Relaxed structures: In5Sn6

Films of In5Sn6 with (110) faces were cut to different thicknesses. Each has the bulk's composition, and bare surfaces. The in-plane lattice was held at the bulk's, and all atoms relaxed.

In5Sn6 (C2/m), relaxed in r2SCAN:
{"group": "C2/m", "cell": {"a": 6.508, "b": 11.367, "c": 8.6, "beta": 105.31}, "sites": [["In", "2a", 0, 0, 0], ["In", "4g", 0, 0.287, 0], ["In", "4h", 0, 0.1495, 0.5], ["Sn", "4i", 0.201, 0.5, 0.2368], ["Sn", "8j", 0.19, 0.3633, 0.7164]]}

The (110) surface of In5Sn6 (C2/m), 5.4 Å film, relaxed in PBEsol:
11
Lattice="8.2764 -0.0004 0 -1.0383 6.6315 0 0 0 18.0944" pbc="T T F"
Sn 4.33 0.945 7.445
Sn 3.875 4.511 7.541
In 6.39 6.512 7.684
Sn 1.466 2.038 7.803
In 0.852 5.186 7.787
In 6.2 2.785 9.047
In 3.272 0.384 10.307
Sn 2.658 3.532 10.291
In 4.972 5.689 10.41
Sn 0.249 1.059 10.553
Sn -0.206 4.624 10.649

The (110) surface of In5Sn6 (C2/m), 5.4 Å film, relaxed in r2SCAN:
11
Lattice="8.5938 0.1387 0 -0.9667 6.4747 0 0 0 18.0944" pbc="T T F"
Sn 4.564 1.225 7.508
Sn 4.164 4.658 7.468
In 1.095 4.892 7.724
In 6.91 6.234 7.728
Sn 1.547 1.764 7.898
In 6.485 2.83 9.047
Sn 2.829 3.758 10.197
In 3.28 0.63 10.371
In 5.092 5.901 10.366
Sn 0.211 0.864 10.627
Sn -0.188 4.297 10.587

The (110) surface of In5Sn6 (C2/m), 10.8 Å film, relaxed in PBEsol:
22
Lattice="8.2764 -0.0004 0 -1.0383 6.6315 0 0 0 23.4949" pbc="T T F"
Sn 3.742 3.707 7.358
In 6.067 5.534 7.444
Sn 4.625 0.828 7.528
Sn 1.519 0.29 7.758
In 7.321 2.454 8.167
In 1.473 4.479 9.252
In 2.361 1.72 10.248
Sn 4.843 3.876 10.171
In 5.447 0.628 10.324
Sn 7.262 6.077 10.422
Sn 7.663 3.027 11.371
Sn 2.662 5.327 12.124
Sn 3.063 2.277 13.073
In 0.725 0.003 13.247
In 5.916 1.095 13.171
Sn 5.481 4.478 13.324
In 0.575 3.876 14.243
In 3.004 5.901 15.327
Sn 1.568 1.433 15.737
Sn 6.738 0.895 15.966
In 4.257 2.82 16.051
Sn 6.582 4.647 16.137

The (110) surface of In5Sn6 (C2/m), 16.2 Å film, relaxed in PBEsol:
33
Lattice="8.2764 -0.0004 0 -1.0383 6.6315 0 0 0 28.8953" pbc="T T F"
Sn 5.885 0.381 7.197
Sn 3.204 1.913 7.292
Sn 5.459 3.961 7.66
In 0.647 0.157 7.797
In 0.158 3.371 8.29
In 2.582 5.315 8.502
In 6.313 0.979 10.051
In 2.901 1.806 10.255
Sn 5.023 4.235 10.579
Sn -0.441 5.824 10.734
Sn 0.214 2.782 11.351
Sn 2.496 5.53 11.659
In 5.023 1.539 12.678
Sn 6.565 4.187 13.284
In 0.5 0.442 13.497
Sn 2.491 2.967 13.461
In 4.124 5.57 14.448
Sn 6.796 1.541 15.435
In 0.51 4.066 15.398
Sn 2.722 0.321 15.611
In 4.264 2.969 16.218
Sn 5.752 5.609 17.236
Sn 0.796 1.726 17.545
Sn 0.413 5.315 18.161
Sn 4.263 0.273 18.316
In 6.386 2.702 18.64
In 2.973 3.529 18.845
In 5.666 5.825 20.393
In 0.852 1.137 20.605
In 0.363 4.352 21.099
Sn 3.828 0.547 21.235
Sn 6.082 2.595 21.603
Sn 3.401 4.126 21.698

The (110) surface of In5Sn6 (C2/m), 16.2 Å film, relaxed in r2SCAN:
33
Lattice="8.5938 0.1387 0 -0.9667 6.4747 0 0 0 28.8953" pbc="T T F"
Sn 3.751 1.512 6.886
Sn 6.394 0.13 7.199
Sn 5.661 3.685 7.713
In 0.819 0.533 7.959
In 0.137 3.603 8.18
In 2.819 5.17 8.396
In 3.3 1.773 9.879
In 6.884 0.725 10.104
Sn 5.252 4.166 10.597
Sn -0.23 5.207 10.965
Sn 0.618 2.298 11.126
Sn 2.763 5.515 11.539
In 5.194 1.577 12.478
Sn 6.787 4.107 13.371
In 0.58 0.43 13.564
Sn 2.734 3.002 13.602
In 4.376 5.522 14.448
Sn 6.985 1.567 15.293
In 0.545 4 15.331
Sn 2.931 0.462 15.524
In 4.524 2.992 16.417
Sn 5.989 5.529 17.357
Sn 0.507 2.132 17.769
Sn 0.387 5.698 17.93
Sn 4.466 0.403 18.299
In 2.834 3.844 18.791
In 6.418 2.796 19.016
In 5.933 5.874 20.499
In 0.987 0.827 20.716
In 0.306 3.897 20.936
Sn 4.057 0.884 21.183
Sn 3.325 4.439 21.696
Sn 5.968 3.057 22.009
